Relaxed structures: ScZr4Mg

In ScZr4Mg, every Mg atom was replaced by Zn, Ga, Sn or Tl. Each began in the structure of ScZr4Mg, and the atoms and the lattice relaxed within its symmetry.

ScZr4Mg (Cmmm), relaxed in r2SCAN (our DFT code):
{"group": "Cmmm", "cell": {"a": 4.703, "b": 14.738, "c": 4.05}, "sites": [["Mg", "2c", 0, 0.5, 0.5], ["Sc", "2a", 0, 0, 0], ["Zr", "4i", 0, 0.3346, 0], ["Zr", "4j", 0, 0.1797, 0.5]]}

ScZr4Mg (Cmmm), relaxed in r2SCAN+rVV10 (our DFT code):
{"group": "Cmmm", "cell": {"a": 4.685, "b": 14.692, "c": 4.036}, "sites": [["Mg", "2c", 0, 0.5, 0.5], ["Sc", "2a", 0, 0, 0], ["Zr", "4i", 0, 0.335, 0], ["Zr", "4j", 0, 0.1794, 0.5]]}

ScZr4Mg (Cmmm), relaxed in HSE12s (our DFT code):
{"group": "Cmmm", "cell": {"a": 4.663, "b": 14.81, "c": 4.147}, "sites": [["Mg", "2c", 0, 0.5, 0.5], ["Sc", "2a", 0, 0, 0], ["Zr", "4i", 0, 0.3303, 0], ["Zr", "4j", 0, 0.1801, 0.5]]}

ScZr4Zn (Cmmm), relaxed in PBEsol (our DFT code):
{"group": "Cmmm", "cell": {"a": 4.589, "b": 14.48, "c": 3.765}, "sites": [["Sc", "2a", 0, 0, 0], ["Zn", "2c", 0, 0.5, 0.5], ["Zr", "4i", 0, 0.348, 0], ["Zr", "4j", 0, 0.1793, 0.5]]}

ScZr4Zn (Cmmm), relaxed in HSE12s (our DFT code):
{"group": "Cmmm", "cell": {"a": 4.657, "b": 15.059, "c": 3.8}, "sites": [["Sc", "2a", 0, 0, 0], ["Zn", "2c", 0, 0.5, 0.5], ["Zr", "4i", 0, 0.3484, 0], ["Zr", "4j", 0, 0.1829, 0.5]]}

ScZr4Ga (Cmmm), relaxed in PBEsol (our DFT code):
{"group": "Cmmm", "cell": {"a": 4.428, "b": 13.916, "c": 4.053}, "sites": [["Ga", "2c", 0, 0.5, 0.5], ["Sc", "2a", 0, 0, 0], ["Zr", "4i", 0, 0.3431, 0], ["Zr", "4j", 0, 0.172, 0.5]]}

ScZr4Ga (Cmmm), relaxed in HSE12s (our DFT code):
{"group": "Cmmm", "cell": {"a": 4.487, "b": 14.363, "c": 4.117}, "sites": [["Ga", "2c", 0, 0.5, 0.5], ["Sc", "2a", 0, 0, 0], ["Zr", "4i", 0, 0.3394, 0], ["Zr", "4j", 0, 0.1758, 0.5]]}

ScZr4Sn (Cmmm), relaxed in PBEsol (our DFT code):
{"group": "Cmmm", "cell": {"a": 4.322, "b": 14.191, "c": 4.294}, "sites": [["Sc", "2a", 0, 0, 0], ["Sn", "2c", 0, 0.5, 0.5], ["Zr", "4i", 0, 0.3315, 0], ["Zr", "4j", 0, 0.1695, 0.5]]}

ScZr4Sn (Cmmm), relaxed in HSE12s (our DFT code):
{"group": "Cmmm", "cell": {"a": 4.422, "b": 14.541, "c": 4.31}, "sites": [["Sc", "2a", 0, 0, 0], ["Sn", "2c", 0, 0.5, 0.5], ["Zr", "4i", 0, 0.3311, 0], ["Zr", "4j", 0, 0.1736, 0.5]]}

ScZr4Tl (Cmmm), relaxed in PBEsol (our DFT code):
{"group": "Cmmm", "cell": {"a": 4.369, "b": 14.255, "c": 4.259}, "sites": [["Sc", "2a", 0, 0, 0], ["Tl", "2c", 0, 0.5, 0.5], ["Zr", "4i", 0, 0.3322, 0], ["Zr", "4j", 0, 0.1719, 0.5]]}

ScZr4Tl (Cmmm), relaxed in N12 (VASP):
{"group": "Cmmm", "cell": {"a": 4.409, "b": 14.258, "c": 4.292}, "sites": [["Sc", "2a", 0, 0, 0], ["Tl", "2c", 0, 0.5, 0.5], ["Zr", "4i", 0, 0.3329, 0], ["Zr", "4j", 0, 0.1719, 0.5]]}

ScZr4Tl (Cmmm), relaxed in r2SCAN+rVV10 (our DFT code):
{"group": "Cmmm", "cell": {"a": 4.42, "b": 14.46, "c": 4.277}, "sites": [["Sc", "2a", 0, 0, 0], ["Tl", "2c", 0, 0.5, 0.5], ["Zr", "4i", 0, 0.3323, 0], ["Zr", "4j", 0, 0.1734, 0.5]]}

ScZr4Tl (Cmmm), relaxed in HSE06 (our DFT code):
{"group": "Cmmm", "cell": {"a": 4.462, "b": 14.632, "c": 4.273}, "sites": [["Sc", "2a", 0, 0, 0], ["Tl", "2c", 0, 0.5, 0.5], ["Zr", "4i", 0, 0.331, 0], ["Zr", "4j", 0, 0.1765, 0.5]]}

ScZr4Tl (Cmmm), relaxed in HSE12s (our DFT code):
{"group": "Cmmm", "cell": {"a": 4.463, "b": 14.634, "c": 4.292}, "sites": [["Sc", "2a", 0, 0, 0], ["Tl", "2c", 0, 0.5, 0.5], ["Zr", "4i", 0, 0.3309, 0], ["Zr", "4j", 0, 0.1763, 0.5]]}

ScZr4Zn (Cmmm), held on the lattice of ScZr4Mg, relaxed in r2SCAN (our DFT code):
{"group": "Cmmm", "cell": {"a": 4.703, "b": 14.738, "c": 4.05}, "sites": [["Sc", "2a", 0, 0, 0], ["Zn", "2c", 0, 0.5, 0.5], ["Zr", "4i", 0, 0.3433, 0], ["Zr", "4j", 0, 0.18, 0.5]]}

ScZr4Zn (Cmmm), held on the lattice of ScZr4Mg, relaxed in PBEsol (our DFT code):
{"group": "Cmmm", "cell": {"a": 4.608, "b": 14.491, "c": 4.006}, "sites": [["Sc", "2a", 0, 0, 0], ["Zn", "2c", 0, 0.5, 0.5], ["Zr", "4i", 0, 0.3452, 0], ["Zr", "4j", 0, 0.1785, 0.5]]}

ScZr4Zn (Cmmm), held on the lattice of ScZr4Mg, relaxed in HSE12s (our DFT code):
{"group": "Cmmm", "cell": {"a": 4.658, "b": 14.809, "c": 4.152}, "sites": [["Sc", "2a", 0, 0, 0], ["Zn", "2c", 0, 0.5, 0.5], ["Zr", "4i", 0, 0.3349, 0], ["Zr", "4j", 0, 0.1799, 0.5]]}
